Relaxed structures: MnCoPtNi5

Biaxial strain was applied to MnCoPtNi5 in the (001) plane. Positive strain is tensile. Indices refer to the conventional cell of the ordered crystal (Pmmm). On the tetragonal axes of the simpler crystal in which Mn and Pt aren't told apart, (001) is of the type {100}. The atoms and the rest of the lattice relaxed, so that the only stress is the imposed one.

MnCoPtNi5 (Pmmm), -0.5% biaxial strain in the (001) plane, spin-polarized, relaxed in PBE (Quantum ESPRESSO):
{"group": "Pmmm", "cell": {"a": 3.633, "b": 5.061, "c": 5.126}, "sites": [["Co", "1e", 0, 0.5, 0], ["Mn", "1a", 0, 0, 0], ["Ni", "1c", 0, 0, 0.5], ["Ni", "4v", 0.5, 0.2482, 0.2458], ["Pt", "1g", 0, 0.5, 0.5]]}

MnCoPtNi5 (Pmmm), -1% biaxial strain in the (001) plane, spin-polarized, relaxed in PBE (Quantum ESPRESSO):
{"group": "Pmmm", "cell": {"a": 3.614, "b": 5.036, "c": 5.145}, "sites": [["Co", "1e", 0, 0.5, 0], ["Mn", "1a", 0, 0, 0], ["Ni", "1c", 0, 0, 0.5], ["Ni", "4v", 0.5, 0.2481, 0.2452], ["Pt", "1g", 0, 0.5, 0.5]]}

MnCoPtNi5 (Pmmm), -1.5% biaxial strain in the (001) plane, spin-polarized, relaxed in PBE (Quantum ESPRESSO):
{"group": "Pmmm", "cell": {"a": 3.596, "b": 5.011, "c": 5.166}, "sites": [["Co", "1e", 0, 0.5, 0], ["Mn", "1a", 0, 0, 0], ["Ni", "1c", 0, 0, 0.5], ["Ni", "4v", 0.5, 0.248, 0.2445], ["Pt", "1g", 0, 0.5, 0.5]]}

MnCoPtNi5 (Pmmm), -1.5% biaxial strain in the (001) plane, other dimensions held, spin-polarized, relaxed in PBE (Quantum ESPRESSO):
{"group": "Pmmm", "cell": {"a": 3.596, "b": 5.011, "c": 5.107}, "sites": [["Co", "1e", 0, 0.5, 0], ["Mn", "1a", 0, 0, 0], ["Ni", "1c", 0, 0, 0.5], ["Ni", "4v", 0.5, 0.2477, 0.2449], ["Pt", "1g", 0, 0.5, 0.5]]}
